Relaxed structures: Ta2WCN2

In Ta2WCN2, one N atom in 12 (site 2 of 2) was replaced by O or S. All runs used one cell of 36 atoms, in which the atoms and the lattice relaxed.

Ta2WCN2 (started in P1), relaxed in HSE06:
{"group": "Pm", "cell": {"a": 5.14, "b": 2.878, "c": 5.207, "beta": 119.51}, "sites": [["C", "1b", 0.3921, 0.5, 0.993], ["N", "1b", 0.0065, 0.5, 0.3954], ["N", "1b", 0.6072, 0.5, 0.6093], ["Ta", "1a", 0.6655, 0, 0.3321], ["Ta", "1b", 0.994, 0.5, 0.9995], ["W", "1a", 0.3347, 0, 0.6708]]}

Ta2WCN2 (started in P1), relaxed in HISS:
{"group": "Pm", "cell": {"a": 5.117, "b": 2.872, "c": 5.187, "beta": 119.51}, "sites": [["C", "1a", 0.3922, 0, 0.9929], ["N", "1a", 0.0066, 0, 0.3957], ["N", "1a", 0.607, 0, 0.609], ["Ta", "1a", 0.9942, 0, 0.9996], ["Ta", "1b", 0.6653, 0.5, 0.332], ["W", "1b", 0.3347, 0.5, 0.6709]]}

O substituting for N (site 2 of 2) in Ta2WCN2 (P1), 1 in 12, relaxed in r2SCAN:
36
Lattice="2.5712 -5.7843 -4.4717 5.224 5.7842 0.0475 2.6533 -5.7845 4.5196" pbc="T T T"
W 5.218 -4.338 -2.945
W 5.22 -1.449 -2.943
C 6.763 -2.893 -2.668
C 6.759 -0.008 -2.677
N 4.2 -8.677 -1.711
N 4.194 -5.783 -1.723
N 4.19 -2.891 -1.727
N 4.189 0.01 -1.721
Ta 2.588 -4.336 -1.487
Ta 2.589 -1.451 -1.481
Ta 7.817 -4.335 -1.432
Ta 7.818 -1.446 -1.431
Ta 5.243 -8.677 0.029
Ta 5.239 -5.785 0.02
Ta 5.238 -2.891 0.014
N 2.04 -0.007 0.045
Ta 5.239 0.004 0.019
Ta 5.247 2.891 0.04
N 7.281 -8.676 0.087
N 7.272 -5.794 0.086
N 2.041 -2.894 0.057
N 7.273 -2.891 0.116
N 7.272 0.017 0.082
W 2.648 -4.333 1.533
W 2.648 -1.449 1.531
W 7.895 -1.413 1.548
W 7.899 -4.371 1.551
C 4.162 -8.676 1.805
C 4.185 -5.781 1.798
C 4.197 -2.893 1.801
C 4.18 0.005 1.797
O 6.824 -2.893 2.822
N 6.84 -0.012 2.791
Ta 5.216 -4.363 3.041
Ta 5.213 -1.422 3.033
Ta 2.663 -5.789 4.489

O substituting for N (site 2 of 2) in Ta2WCN2 (P1), 1 in 12, relaxed in PBEsol (doubtful: it relaxed to a cell whose proportions differ from the given one's by over 8%):
36
Lattice="2.5564 -5.7575 -4.4475 5.2028 5.7575 0.0522 2.6467 -5.7577 4.5001" pbc="T T T"
W 5.19 -4.318 -2.927
W 5.193 -1.442 -2.925
C 6.727 -2.88 -2.642
C 6.725 -0.009 -2.65
N 4.179 -8.637 -1.708
N 4.175 -5.756 -1.719
N 4.17 -2.878 -1.723
N 4.171 0.01 -1.717
Ta 2.577 -4.316 -1.476
Ta 2.578 -1.443 -1.47
Ta 7.784 -4.315 -1.416
Ta 7.785 -1.44 -1.415
Ta 5.222 -8.637 0.031
Ta 5.218 -5.758 0.022
Ta 5.216 -2.877 0.016
N 2.038 -0.007 0.05
Ta 5.218 0.004 0.023
Ta 5.225 2.877 0.041
N 7.257 -8.636 0.096
N 7.249 -5.767 0.096
N 2.038 -2.88 0.059
N 7.249 -2.878 0.124
N 7.249 0.016 0.092
W 2.636 -4.312 1.527
W 2.637 -1.442 1.525
W 7.863 -1.408 1.548
W 7.867 -4.349 1.551
C 4.144 -8.635 1.807
C 4.165 -5.754 1.801
C 4.176 -2.88 1.803
C 4.159 0.005 1.801
O 6.799 -2.879 2.809
N 6.815 -0.013 2.775
Ta 5.199 -4.341 3.034
Ta 5.197 -1.417 3.025
Ta 2.656 -5.762 4.467

O substituting for N (site 2 of 2) in Ta2WCN2 (P1), 1 in 12, relaxed in HSE06:
36
Lattice="2.5597 -5.77 -4.4501 5.2029 5.7695 0.0489 2.644 -5.7698 4.4986" pbc="T T T"
W 5.195 -4.327 -2.931
W 5.197 -1.446 -2.928
C 6.731 -2.885 -2.65
C 6.726 -0.008 -2.658
N 4.181 -8.655 -1.708
N 4.176 -5.769 -1.72
N 4.172 -2.884 -1.724
N 4.17 0.007 -1.718
Ta 2.579 -4.325 -1.479
Ta 2.58 -1.448 -1.474
Ta 7.786 -4.324 -1.423
Ta 7.788 -1.443 -1.422
Ta 5.223 -8.655 0.03
Ta 5.219 -5.77 0.021
Ta 5.217 -2.884 0.015
N 2.037 -0.007 0.048
Ta 5.217 0.004 0.021
Ta 5.227 2.884 0.042
N 7.258 -8.654 0.089
N 7.247 -5.779 0.09
N 2.038 -2.887 0.059
N 7.248 -2.884 0.119
N 7.248 0.015 0.087
W 7.863 -4.359 1.547
W 2.636 -4.322 1.526
W 2.637 -1.446 1.524
W 7.859 -1.411 1.545
C 4.143 -8.654 1.8
C 4.164 -5.767 1.794
C 4.176 -2.886 1.797
C 4.159 0.004 1.794
O 6.801 -2.885 2.803
N 6.812 -0.009 2.775
Ta 5.198 -4.352 3.027
Ta 5.196 -1.419 3.02
Ta 2.654 -5.774 4.469

O substituting for N (site 2 of 2) in Ta2WCN2 (P1), 1 in 12, relaxed in HISS:
36
Lattice="2.5499 -5.7548 -4.4324 5.1837 5.7544 0.0491 2.6345 -5.7547 4.4812" pbc="T T T"
W 5.177 -4.316 -2.919
W 5.179 -1.442 -2.916
C 6.706 -2.878 -2.639
C 6.701 -0.007 -2.646
N 4.165 -8.632 -1.701
N 4.16 -5.754 -1.714
N 4.156 -2.877 -1.718
N 4.153 0.006 -1.712
Ta 2.57 -4.314 -1.475
Ta 2.57 -1.444 -1.469
Ta 7.757 -4.312 -1.418
Ta 7.759 -1.439 -1.417
Ta 5.203 -8.633 0.032
Ta 5.198 -5.754 0.022
Ta 5.197 -2.877 0.015
N 2.031 -0.007 0.048
Ta 5.198 0.004 0.021
Ta 5.209 2.877 0.045
N 7.232 -8.632 0.09
N 7.22 -5.764 0.09
N 2.032 -2.879 0.059
N 7.222 -2.877 0.118
N 7.221 0.015 0.088
W 2.627 -4.311 1.52
W 7.833 -4.348 1.542
W 2.628 -1.441 1.518
W 7.829 -1.408 1.54
C 4.128 -8.632 1.794
C 4.148 -5.753 1.788
C 4.162 -2.878 1.79
C 4.144 0.004 1.788
O 6.777 -2.878 2.79
N 6.786 -0.007 2.765
Ta 5.179 -4.34 3.014
Ta 5.177 -1.416 3.007
Ta 2.644 -5.758 4.453

S substituting for N (site 2 of 2) in Ta2WCN2 (P1), 1 in 12, relaxed in r2SCAN:
36
Lattice="2.6075 -5.8075 -4.53 5.2761 5.8076 0.0352 2.6676 -5.8069 4.5641" pbc="T T T"
W 5.255 -4.355 -2.981
W 5.263 -1.457 -2.974
C 6.845 -0.027 -2.741
C 6.788 -2.905 -2.63
N 4.235 -8.711 -1.77
N 4.238 -5.793 -1.753
N 4.241 -2.902 -1.739
N 4.232 -0.01 -1.745
Ta 2.621 -4.351 -1.531
Ta 7.893 -4.348 -1.463
Ta 2.624 -1.465 -1.518
Ta 7.899 -1.446 -1.464
Ta 5.285 -8.716 -0.015
Ta 5.284 -5.798 -0.002
Ta 5.293 -2.899 0.008
N 2.041 -0.024 0.038
Ta 5.284 0.01 0.007
N 7.325 0.046 0.034
N 7.306 -8.71 0.09
N 7.319 -5.826 0.058
N 2.135 -2.905 0.052
N 7.347 -2.901 0.059
Ta 5.42 2.901 0.28
W 2.67 -4.351 1.532
W 8.012 -4.431 1.473
W 2.664 -1.443 1.535
W 8.003 -1.379 1.463
C 4.246 -8.711 1.758
C 4.229 -5.809 1.783
C 4.212 -2.9 1.802
C 4.198 0.029 1.785
N 6.899 -0.006 2.797
S 6.986 -2.907 2.893
Ta 5.176 -4.412 3.074
Ta 5.172 -1.396 3.058
Ta 7.949 -0.019 4.557

S substituting for N (site 2 of 2) in Ta2WCN2 (P1), 1 in 12, relaxed in PBEsol (doubtful: it relaxed to a cell whose proportions differ from the given one's by over 8%):
36
Lattice="2.5898 -5.7821 -4.5035 5.2513 5.7822 0.0414 2.6605 -5.7815 4.5437" pbc="T T T"
W 5.223 -4.335 -2.963
W 5.232 -1.451 -2.955
C 6.806 -0.029 -2.711
C 6.744 -2.893 -2.598
N 4.21 -8.674 -1.766
N 4.214 -5.767 -1.748
N 4.216 -2.888 -1.735
N 4.21 -0.004 -1.741
Ta 2.605 -4.331 -1.521
Ta 2.608 -1.458 -1.508
Ta 7.854 -4.331 -1.444
Ta 7.86 -1.44 -1.445
Ta 5.258 -8.679 -0.013
Ta 5.259 -5.774 0
Ta 5.269 -2.886 0.011
N 2.039 -0.025 0.044
Ta 5.26 0.013 0.01
N 7.297 0.048 0.044
N 7.279 -8.671 0.099
N 7.291 -5.802 0.069
N 2.138 -2.892 0.054
N 7.318 -2.89 0.072
Ta 5.401 2.888 0.292
W 7.972 -4.412 1.475
W 2.659 -4.332 1.526
W 2.652 -1.437 1.53
W 7.963 -1.373 1.463
C 4.219 -8.672 1.762
C 4.207 -5.783 1.786
C 4.191 -2.888 1.806
C 4.175 0.031 1.788
N 6.869 -0.012 2.782
S 6.961 -2.894 2.892
Ta 5.153 -1.391 3.049
Ta 5.157 -4.391 3.066
Ta 7.918 -0.022 4.541

S substituting for N (site 2 of 2) in Ta2WCN2 (P1), 1 in 12, relaxed in HSE06:
36
Lattice="2.5935 -5.7931 -4.5091 5.253 5.7936 0.0376 2.6576 -5.7923 4.5452" pbc="T T T"
W 5.229 -4.344 -2.967
W 5.237 -1.453 -2.96
C 6.809 -0.027 -2.722
C 6.753 -2.898 -2.61
N 4.216 -8.689 -1.764
N 4.216 -5.779 -1.751
N 4.219 -2.894 -1.738
N 4.211 -0.007 -1.743
Ta 2.607 -4.34 -1.523
Ta 7.86 -4.337 -1.452
Ta 2.61 -1.461 -1.51
Ta 7.865 -1.442 -1.453
Ta 5.261 -8.694 -0.011
Ta 5.259 -5.784 -0.001
Ta 5.269 -2.892 0.009
N 2.037 -0.023 0.041
Ta 5.259 0.012 0.007
N 7.297 0.048 0.04
N 7.28 -8.688 0.093
N 7.291 -5.813 0.062
N 2.131 -2.897 0.057
N 7.319 -2.894 0.067
Ta 5.398 2.895 0.286
W 7.971 -4.422 1.469
W 2.658 -4.34 1.525
W 2.651 -1.44 1.529
W 7.963 -1.374 1.459
C 4.219 -8.689 1.756
C 4.207 -5.794 1.781
C 4.192 -2.893 1.8
C 4.177 0.029 1.783
N 6.869 -0.008 2.782
S 6.96 -2.9 2.883
Ta 5.153 -1.393 3.046
Ta 5.157 -4.4 3.062
Ta 7.916 -0.018 4.541

S substituting for N (site 2 of 2) in Ta2WCN2 (P1), 1 in 12, relaxed in HISS:
36
Lattice="2.5842 -5.7811 -4.4886 5.2346 5.7815 0.0378 2.6483 -5.7801 4.5245" pbc="T T T"
W 5.212 -4.335 -2.953
W 5.22 -1.451 -2.947
C 6.784 -0.026 -2.709
C 6.731 -2.892 -2.6
N 4.2 -8.671 -1.756
N 4.2 -5.769 -1.744
N 4.203 -2.889 -1.731
N 4.195 -0.007 -1.736
Ta 2.6 -4.331 -1.518
Ta 2.603 -1.459 -1.504
Ta 7.831 -4.328 -1.446
Ta 7.836 -1.44 -1.448
Ta 5.244 -8.675 -0.009
Ta 5.241 -5.772 0
Ta 5.251 -2.886 0.01
N 2.031 -0.022 0.041
Ta 5.241 0.011 0.008
N 7.274 0.045 0.041
N 7.257 -8.67 0.093
N 7.267 -5.8 0.063
N 2.124 -2.891 0.056
N 7.295 -2.888 0.068
Ta 5.38 2.89 0.285
W 7.943 -4.413 1.466
W 2.65 -4.332 1.519
W 2.643 -1.437 1.522
W 7.935 -1.371 1.456
C 4.204 -8.671 1.748
C 4.191 -5.783 1.773
C 4.176 -2.887 1.792
C 4.161 0.028 1.776
N 6.843 -0.005 2.769
S 6.932 -2.893 2.87
Ta 5.138 -4.391 3.045
Ta 5.134 -1.39 3.03
Ta 7.889 -0.017 4.521
